Relaxed structures: Cd2HgS3

In strained Cd2HgS3, one Cd atom in 10 was replaced by Al or In. All runs used one cell of 30 atoms, in which the atoms and the lattice normal to the strained plane relaxed.

Cd2HgS3 (Imm2), under -0.75% of biaxial strain in the (001) plane, relaxed in PBEsol (our DFT code):
{"group": "Imm2", "cell": {"a": 4.104, "b": 12.296, "c": 5.9}, "sites": [["Cd", "4d", 0, 0.3331, 0.0007], ["Hg", "2a", 0, 0, 0.9994], ["S", "2b", 0, 0.5, 0.7533], ["S", "4d", 0, 0.1678, 0.7481]]}

Cd2HgS3 (Imm2), under -0.75% of biaxial strain in the (001) plane, relaxed in LDA (CP2K):
{"group": "Imm2", "cell": {"a": 4.104, "b": 12.296, "c": 5.823}, "sites": [["Cd", "4d", 0, 0.3333, 0.0006], ["Hg", "2a", 0, 0, 0.9996], ["S", "2b", 0, 0.5, 0.7518], ["S", "4d", 0, 0.1673, 0.7489]]}

Al substituting for Cd in Cd2HgS3 (Imm2), under -0.75% of biaxial strain in the (001) plane, 1 in 10, relaxed in PBEsol (our DFT code):
30
Lattice="6.1471 6.156 2.9331 -6.1485 6.156 2.9359 -0.0014 -8.2086 5.8699" pbc="T T T"
S 0.012 2.101 1.514
Cd -2.054 1.996 2.936
Cd 2.076 2.095 2.966
Cd -2.069 6.128 2.976
Cd 2.086 6.172 2.988
S -2.047 -0.2 4.275
S 2.059 0.006 4.364
S -2.084 4.046 4.403
S -2.086 8.234 4.369
S 2.062 8.26 4.391
S 2.224 4.122 4.535
S 5.957 4.118 4.538
Hg 0.066 -4.086 5.829
Cd 4.1 0.06 5.833
Hg -0.033 8.225 5.838
Hg -0.045 -8.155 5.89
Cd -4.071 -0.087 5.859
Hg 0.043 -0.101 5.892
Cd -4.146 4.098 5.865
Hg -0.043 4.106 5.915
Al 4.093 4.103 5.862
S 4.092 2.239 7.197
S 4.067 -1.992 7.305
S -4.055 2.01 7.26
S -0.012 2.002 7.318
S -4.109 -2.093 7.366
S 0.008 -2.11 7.423
S 0.024 6.187 7.35
Cd -2.051 2.092 8.796
Cd 2.047 2.081 8.757

Al substituting for Cd in Cd2HgS3 (Imm2), under -0.75% of biaxial strain in the (001) plane, 1 in 10, relaxed in LDA (CP2K):
30
Lattice="6.1474 6.1561 2.8931 -6.1483 6.1561 2.8949 -0.0009 -8.2085 5.7888" pbc="T T T"
Hg -0.045 0.047 0.029
S 0.01 2.105 1.482
Cd -2.051 1.994 2.899
Cd 2.073 2.098 2.923
Cd -2.065 6.124 2.932
Cd 2.083 6.173 2.95
S -2.043 -0.209 4.218
S 2.052 0.008 4.308
S -2.071 4.046 4.35
S -2.078 8.233 4.309
S 2.055 8.261 4.341
S 2.231 4.122 4.482
S 5.952 4.119 4.472
Hg 0.056 -4.086 5.741
Cd -4.075 -0.088 5.781
Hg 0.032 -0.103 5.803
Cd 4.102 0.062 5.751
Cd -4.145 4.098 5.782
Hg -0.025 4.104 5.831
Al 4.097 4.103 5.782
Hg -0.035 8.233 5.762
S 4.097 2.247 7.098
S 4.074 -1.989 7.212
S -4.061 2.011 7.164
S -0.012 1.999 7.203
S 0.024 6.186 7.238
S -4.118 -2.096 7.272
S 0.012 -2.11 7.309
Cd 2.045 2.078 8.633
Cd -2.047 2.096 8.675

In substituting for Cd in Cd2HgS3 (Imm2), under -0.75% of biaxial strain in the (001) plane, 1 in 10, relaxed in PBEsol (our DFT code):
30
Lattice="6.1477 6.1557 2.9759 -6.1479 6.1557 2.9762 -0.0002 -8.2093 5.9554" pbc="T T T"
S 0 2.062 1.52
Cd 2.056 2.045 2.974
Cd -2.055 2.057 2.969
Cd -2.063 6.155 2.995
S -2.05 -0.032 4.44
S 2.065 0.001 4.444
S -2.076 8.218 4.446
S 2.069 8.222 4.448
S -2.078 4.093 4.452
S 2.065 4.109 4.479
S 6.12 4.106 4.489
Cd 4.096 -0.005 5.934
In 4.094 4.099 5.946
Hg -0.01 8.178 5.913
Hg 0.068 -4.098 5.967
Cd -4.1 -0.027 5.967
Hg 0.052 -0.034 5.986
Cd -4.098 4.102 5.964
Hg -0.061 4.103 5.991
S -4.084 -2.063 7.441
S 4.073 -2.043 7.418
S -4.067 2.04 7.407
S 4.095 2.076 7.417
S -0.006 -2.069 7.491
S -0.003 2.038 7.459
S 0.01 6.167 7.467
Cd 2.061 -2.031 8.933
Hg 6.132 -2.004 8.904
Cd -2.051 2.056 8.929
Cd 2.035 2.062 8.934

In substituting for Cd in Cd2HgS3 (Imm2), under -0.75% of biaxial strain in the (001) plane, 1 in 10, relaxed in LDA (CP2K):
30
Lattice="6.1478 6.1558 2.9365 -6.1479 6.1558 2.9366 -0.0001 -8.2091 5.876" pbc="T T T"
S -0.001 2.066 1.488
Cd 2.053 2.045 2.933
Cd -2.053 2.057 2.931
Cd -2.059 6.153 2.954
S -2.047 -0.035 4.385
S 2.058 0.001 4.389
S -2.065 4.094 4.399
S 2.068 4.109 4.423
S 6.121 4.106 4.421
S -2.069 8.216 4.391
S 2.061 8.223 4.397
Hg -0.011 8.182 5.841
Hg 0.059 -4.096 5.881
Cd -4.104 -0.027 5.889
Hg 0.043 -0.034 5.901
Cd 4.097 -0.003 5.856
Cd -4.096 4.101 5.883
Hg -0.045 4.102 5.908
In 4.099 4.099 5.867
S -4.092 -2.064 7.349
S 4.08 -2.042 7.326
S -4.073 2.041 7.314
S -0.004 2.037 7.347
S 4.098 2.079 7.323
S -0.004 -2.068 7.38
S 0.009 6.165 7.358
Cd 2.058 -2.029 8.815
Hg 6.131 -2.008 8.793
Cd -2.048 2.056 8.812
Cd 2.03 2.062 8.815
